Relaxed structures: CaF2

Hydrostatic pressure was applied to CaF2. The atoms and the lattice relaxed at each pressure.

CaF2 (Fm-3m), at 2 GPa, relaxed in PBEsol (GPAW):
{"group": "Fm-3m", "cell": {"a": 5.386}, "sites": [["Ca", "4a", 0, 0, 0], ["F", "8c", 0.25, 0.25, 0.25]]}

CaF2 (Fm-3m), at 2 GPa, relaxed in r2SCAN (VASP):
{"group": "Fm-3m", "cell": {"a": 5.407}, "sites": [["Ca", "4a", 0, 0, 0], ["F", "8c", 0.25, 0.25, 0.25]]}

CaF2 (Fm-3m), at 4 GPa, relaxed in PBEsol (GPAW):
{"group": "Fm-3m", "cell": {"a": 5.35}, "sites": [["Ca", "4a", 0, 0, 0], ["F", "8c", 0.25, 0.25, 0.25]]}

CaF2 (Fm-3m), at 4 GPa, relaxed in r2SCAN (VASP):
{"group": "Fm-3m", "cell": {"a": 5.372}, "sites": [["Ca", "4a", 0, 0, 0], ["F", "8c", 0.25, 0.25, 0.25]]}

CaF2 (Fm-3m), at 8 GPa, relaxed in PBEsol (GPAW):
{"group": "Fm-3m", "cell": {"a": 5.287}, "sites": [["Ca", "4a", 0, 0, 0], ["F", "8c", 0.25, 0.25, 0.25]]}

CaF2 (Fm-3m), at 8 GPa, relaxed in r2SCAN (VASP):
{"group": "Fm-3m", "cell": {"a": 5.312}, "sites": [["Ca", "4a", 0, 0, 0], ["F", "8c", 0.25, 0.25, 0.25]]}
